Relaxed structures: Ru2IrCo3Ni2

Biaxial strain was applied to Ru2IrCo3Ni2 in the (001) plane. Positive strain is tensile. Indices refer to the conventional cell of the ordered crystal (Pmmm). On the tetragonal axes of the simpler crystal in which Co and Ru aren't told apart, (001) is of the type {001}. The atoms and the rest of the lattice relaxed, so that the only stress is the imposed one.

Ru2IrCo3Ni2 (Pmmm), -1.5% biaxial strain in the (001) plane, spin-polarized, relaxed in PBEsol (VASP):
{"group": "Pmmm", "cell": {"a": 3.522, "b": 3.55, "c": 7.324}, "sites": [["Co", "1h", 0.5, 0.5, 0.5], ["Co", "2r", 0, 0.5, 0.2555], ["Ir", "1f", 0.5, 0.5, 0], ["Ni", "1a", 0, 0, 0], ["Ni", "1c", 0, 0, 0.5], ["Ru", "2s", 0.5, 0, 0.2583]]}

Ru2IrCo3Ni2 (Pmmm), -0.75% biaxial strain in the (001) plane, spin-polarized, relaxed in PBEsol (VASP):
{"group": "Pmmm", "cell": {"a": 3.548, "b": 3.577, "c": 7.269}, "sites": [["Co", "1h", 0.5, 0.5, 0.5], ["Co", "2r", 0, 0.5, 0.2556], ["Ir", "1f", 0.5, 0.5, 0], ["Ni", "1a", 0, 0, 0], ["Ni", "1c", 0, 0, 0.5], ["Ru", "2s", 0.5, 0, 0.2584]]}

Ru2IrCo3Ni2 (Pmmm), +0.75% biaxial strain in the (001) plane, spin-polarized, relaxed in PBEsol (VASP):
{"group": "Pmmm", "cell": {"a": 3.602, "b": 3.631, "c": 7.16}, "sites": [["Co", "1h", 0.5, 0.5, 0.5], ["Co", "2r", 0, 0.5, 0.2557], ["Ir", "1f", 0.5, 0.5, 0], ["Ni", "1a", 0, 0, 0], ["Ni", "1c", 0, 0, 0.5], ["Ru", "2s", 0.5, 0, 0.2587]]}

Ru2IrCo3Ni2 (Pmmm), +1.5% biaxial strain in the (001) plane, spin-polarized, relaxed in PBEsol (VASP):
{"group": "Pmmm", "cell": {"a": 3.629, "b": 3.658, "c": 7.104}, "sites": [["Co", "1h", 0.5, 0.5, 0.5], ["Co", "2r", 0, 0.5, 0.2558], ["Ir", "1f", 0.5, 0.5, 0], ["Ni", "1a", 0, 0, 0], ["Ni", "1c", 0, 0, 0.5], ["Ru", "2s", 0.5, 0, 0.2589]]}

Ru2IrCo3Ni2 (Pmmm), +1.5% biaxial strain in the (001) plane, other dimensions held, spin-polarized, relaxed in PBEsol (VASP):
{"group": "Pmmm", "cell": {"a": 3.629, "b": 3.658, "c": 7.214}, "sites": [["Co", "1h", 0.5, 0.5, 0.5], ["Co", "2r", 0, 0.5, 0.2552], ["Ir", "1f", 0.5, 0.5, 0], ["Ni", "1a", 0, 0, 0], ["Ni", "1c", 0, 0, 0.5], ["Ru", "2s", 0.5, 0, 0.2583]]}
